Relaxed structures: SrLaAgSn

In SrLaAgSn, every Sn atom was replaced by Al, Ge or In. Each began in the structure of SrLaAgSn, and the atoms and the lattice relaxed within its symmetry.

SrLaAgSn (F-43m), relaxed in PBEsol (our DFT code):
{"group": "F-43m", "cell": {"a": 7.744}, "sites": [["Ag", "4c", 0.25, 0.25, 0.25], ["La", "4b", 0, 0, 0.5], ["Sn", "4d", 0.25, 0.25, 0.75], ["Sr", "4a", 0, 0, 0]]}

SrLaAgSn (F-43m), relaxed in WC (Quantum ESPRESSO):
{"group": "F-43m", "cell": {"a": 7.741}, "sites": [["Ag", "4c", 0.25, 0.25, 0.25], ["La", "4b", 0, 0, 0.5], ["Sn", "4d", 0.25, 0.25, 0.75], ["Sr", "4a", 0, 0, 0]]}

SrLaAgSn (F-43m), relaxed in r2SCAN-L (VASP):
{"group": "F-43m", "cell": {"a": 7.869}, "sites": [["Ag", "4c", 0.25, 0.25, 0.25], ["La", "4b", 0, 0, 0.5], ["Sn", "4d", 0.25, 0.25, 0.75], ["Sr", "4a", 0, 0, 0]]}

SrLaAgSn (F-43m), relaxed in LAK (VASP):
{"group": "F-43m", "cell": {"a": 8.006}, "sites": [["Ag", "4c", 0.25, 0.25, 0.25], ["La", "4b", 0, 0, 0.5], ["Sn", "4d", 0.25, 0.25, 0.75], ["Sr", "4a", 0, 0, 0]]}

SrLaAgSn (F-43m), relaxed in HSE06 (our DFT code):
{"group": "F-43m", "cell": {"a": 7.874}, "sites": [["Ag", "4c", 0.25, 0.25, 0.25], ["La", "4b", 0, 0, 0.5], ["Sn", "4d", 0.25, 0.25, 0.75], ["Sr", "4a", 0, 0, 0]]}

SrLaAgSn (F-43m), relaxed in vdW-DF-cx (SIESTA):
{"group": "F-43m", "cell": {"a": 7.771}, "sites": [["Ag", "4c", 0.25, 0.25, 0.25], ["La", "4b", 0, 0, 0.5], ["Sn", "4d", 0.25, 0.25, 0.75], ["Sr", "4a", 0, 0, 0]]}

SrLaAgAl (F-43m), relaxed in PBEsol (our DFT code):
{"group": "F-43m", "cell": {"a": 7.623}, "sites": [["Ag", "4c", 0.25, 0.25, 0.25], ["Al", "4d", 0.25, 0.25, 0.75], ["La", "4b", 0, 0, 0.5], ["Sr", "4a", 0, 0, 0]]}

SrLaAgAl (F-43m), relaxed in WC (Quantum ESPRESSO):
{"group": "F-43m", "cell": {"a": 7.627}, "sites": [["Ag", "4c", 0.25, 0.25, 0.25], ["Al", "4d", 0.25, 0.25, 0.75], ["La", "4b", 0, 0, 0.5], ["Sr", "4a", 0, 0, 0]]}

SrLaAgAl (F-43m), relaxed in r2SCAN-L (VASP):
{"group": "F-43m", "cell": {"a": 7.739}, "sites": [["Ag", "4c", 0.25, 0.25, 0.25], ["Al", "4d", 0.25, 0.25, 0.75], ["La", "4b", 0, 0, 0.5], ["Sr", "4a", 0, 0, 0]]}

SrLaAgAl (F-43m), relaxed in LAK (VASP):
{"group": "F-43m", "cell": {"a": 7.868}, "sites": [["Ag", "4c", 0.25, 0.25, 0.25], ["Al", "4d", 0.25, 0.25, 0.75], ["La", "4b", 0, 0, 0.5], ["Sr", "4a", 0, 0, 0]]}

SrLaAgAl (F-43m), relaxed in HSE06 (our DFT code):
{"group": "F-43m", "cell": {"a": 7.778}, "sites": [["Ag", "4c", 0.25, 0.25, 0.25], ["Al", "4d", 0.25, 0.25, 0.75], ["La", "4b", 0, 0, 0.5], ["Sr", "4a", 0, 0, 0]]}

SrLaAgAl (F-43m), relaxed in vdW-DF-cx (SIESTA):
{"group": "F-43m", "cell": {"a": 7.655}, "sites": [["Ag", "4c", 0.25, 0.25, 0.25], ["Al", "4d", 0.25, 0.25, 0.75], ["La", "4b", 0, 0, 0.5], ["Sr", "4a", 0, 0, 0]]}

SrLaAgGe (F-43m), relaxed in PBEsol (our DFT code):
{"group": "F-43m", "cell": {"a": 7.513}, "sites": [["Ag", "4c", 0.25, 0.25, 0.25], ["Ge", "4d", 0.25, 0.25, 0.75], ["La", "4b", 0, 0, 0.5], ["Sr", "4a", 0, 0, 0]]}

SrLaAgGe (F-43m), relaxed in WC (Quantum ESPRESSO):
{"group": "F-43m", "cell": {"a": 7.513}, "sites": [["Ag", "4c", 0.25, 0.25, 0.25], ["Ge", "4d", 0.25, 0.25, 0.75], ["La", "4b", 0, 0, 0.5], ["Sr", "4a", 0, 0, 0]]}

SrLaAgGe (F-43m), relaxed in r2SCAN-L (VASP):
{"group": "F-43m", "cell": {"a": 7.622}, "sites": [["Ag", "4c", 0.25, 0.25, 0.25], ["Ge", "4d", 0.25, 0.25, 0.75], ["La", "4b", 0, 0, 0.5], ["Sr", "4a", 0, 0, 0]]}

SrLaAgGe (F-43m), relaxed in LAK (VASP):
{"group": "F-43m", "cell": {"a": 7.746}, "sites": [["Ag", "4c", 0.25, 0.25, 0.25], ["Ge", "4d", 0.25, 0.25, 0.75], ["La", "4b", 0, 0, 0.5], ["Sr", "4a", 0, 0, 0]]}

SrLaAgGe (F-43m), relaxed in HSE06 (our DFT code):
{"group": "F-43m", "cell": {"a": 7.642}, "sites": [["Ag", "4c", 0.25, 0.25, 0.25], ["Ge", "4d", 0.25, 0.25, 0.75], ["La", "4b", 0, 0, 0.5], ["Sr", "4a", 0, 0, 0]]}

SrLaAgGe (F-43m), relaxed in vdW-DF-cx (SIESTA):
{"group": "F-43m", "cell": {"a": 7.551}, "sites": [["Ag", "4c", 0.25, 0.25, 0.25], ["Ge", "4d", 0.25, 0.25, 0.75], ["La", "4b", 0, 0, 0.5], ["Sr", "4a", 0, 0, 0]]}

SrLaAgIn (F-43m), relaxed in WC (Quantum ESPRESSO):
{"group": "F-43m", "cell": {"a": 7.744}, "sites": [["Ag", "4c", 0.25, 0.25, 0.25], ["In", "4d", 0.25, 0.25, 0.75], ["La", "4b", 0, 0, 0.5], ["Sr", "4a", 0, 0, 0]]}

SrLaAgIn (F-43m), relaxed in r2SCAN-L (VASP):
{"group": "F-43m", "cell": {"a": 7.879}, "sites": [["Ag", "4c", 0.25, 0.25, 0.25], ["In", "4d", 0.25, 0.25, 0.75], ["La", "4b", 0, 0, 0.5], ["Sr", "4a", 0, 0, 0]]}

SrLaAgIn (F-43m), relaxed in LAK (VASP):
{"group": "F-43m", "cell": {"a": 8.041}, "sites": [["Ag", "4c", 0.25, 0.25, 0.25], ["In", "4d", 0.25, 0.25, 0.75], ["La", "4b", 0, 0, 0.5], ["Sr", "4a", 0, 0, 0]]}

SrLaAgIn (F-43m), relaxed in HSE06 (our DFT code):
{"group": "F-43m", "cell": {"a": 7.907}, "sites": [["Ag", "4c", 0.25, 0.25, 0.25], ["In", "4d", 0.25, 0.25, 0.75], ["La", "4b", 0, 0, 0.5], ["Sr", "4a", 0, 0, 0]]}

SrLaAgIn (F-43m), relaxed in vdW-DF-cx (SIESTA):
{"group": "F-43m", "cell": {"a": 7.764}, "sites": [["Ag", "4c", 0.25, 0.25, 0.25], ["In", "4d", 0.25, 0.25, 0.75], ["La", "4b", 0, 0, 0.5], ["Sr", "4a", 0, 0, 0]]}

SrLaAgAl (F-43m), held on the lattice of SrLaAgSn, relaxed in r2SCAN (our DFT code):
{"group": "F-43m", "cell": {"a": 7.86}, "sites": [["Ag", "4c", 0.25, 0.25, 0.25], ["Al", "4d", 0.25, 0.25, 0.75], ["La", "4b", 0, 0, 0.5], ["Sr", "4a", 0, 0, 0]]}

SrLaAgAl (F-43m), held on the lattice of SrLaAgSn, relaxed in PBEsol (our DFT code):
{"group": "F-43m", "cell": {"a": 7.744}, "sites": [["Ag", "4c", 0.25, 0.25, 0.25], ["Al", "4d", 0.25, 0.25, 0.75], ["La", "4b", 0, 0, 0.5], ["Sr", "4a", 0, 0, 0]]}

SrLaAgAl (F-43m), held on the lattice of SrLaAgSn, relaxed in WC (Quantum ESPRESSO):
{"group": "F-43m", "cell": {"a": 7.74}, "sites": [["Ag", "4c", 0.25, 0.25, 0.25], ["Al", "4d", 0.25, 0.25, 0.75], ["La", "4b", 0, 0, 0.5], ["Sr", "4a", 0, 0, 0]]}

SrLaAgAl (F-43m), held on the lattice of SrLaAgSn, relaxed in r2SCAN-L (VASP):
{"group": "F-43m", "cell": {"a": 7.869}, "sites": [["Ag", "4c", 0.25, 0.25, 0.25], ["Al", "4d", 0.25, 0.25, 0.75], ["La", "4b", 0, 0, 0.5], ["Sr", "4a", 0, 0, 0]]}

SrLaAgAl (F-43m), held on the lattice of SrLaAgSn, relaxed in LAK (VASP):
{"group": "F-43m", "cell": {"a": 8.005}, "sites": [["Ag", "4c", 0.25, 0.25, 0.25], ["Al", "4d", 0.25, 0.25, 0.75], ["La", "4b", 0, 0, 0.5], ["Sr", "4a", 0, 0, 0]]}

SrLaAgAl (F-43m), held on the lattice of SrLaAgSn, relaxed in HSE06 (our DFT code):
{"group": "F-43m", "cell": {"a": 7.874}, "sites": [["Ag", "4c", 0.25, 0.25, 0.25], ["Al", "4d", 0.25, 0.25, 0.75], ["La", "4b", 0, 0, 0.5], ["Sr", "4a", 0, 0, 0]]}

SrLaAgAl (F-43m), held on the lattice of SrLaAgSn, relaxed in vdW-DF-cx (SIESTA):
{"group": "F-43m", "cell": {"a": 7.77}, "sites": [["Ag", "4c", 0.25, 0.25, 0.25], ["Al", "4d", 0.25, 0.25, 0.75], ["La", "4b", 0, 0, 0.5], ["Sr", "4a", 0, 0, 0]]}
